Relaxed structures: Al2NP

Films of Al2NP with (11-20) faces were cut to different thicknesses. Each has the bulk's composition, and bare surfaces. Indices refer to the conventional cell of the ordered crystal (P3m1). The in-plane lattice was held at the bulk's, and all atoms relaxed.

The (11-20) surface of Al2NP (P3m1), 8.7 Å film, relaxed in PBE (VASP):
20
Lattice="5.7911 0 0 0 6.0404 0 0 0 19.9762" pbc="T T F"
P 5.054 5.208 5.955
Al 0.309 3.311 6.668
N 2.082 3.221 7.029
Al 3.037 4.78 7.107
Al 0.229 5.921 8.036
P 4.979 1.933 8.107
Al 2.586 1.978 8.347
N 2.148 6.019 8.334
Al 0.179 2.9 9.988
N 2.1 2.93 9.988
Al 2.534 4.964 9.988
P 5.008 5.003 9.988
Al 2.586 1.978 11.629
N 2.148 6.019 11.642
P 4.979 1.933 11.869
Al 0.229 5.921 11.94
N 2.082 3.221 12.947
Al 3.037 4.78 12.869
Al 0.309 3.311 13.308
P 5.054 5.208 14.021
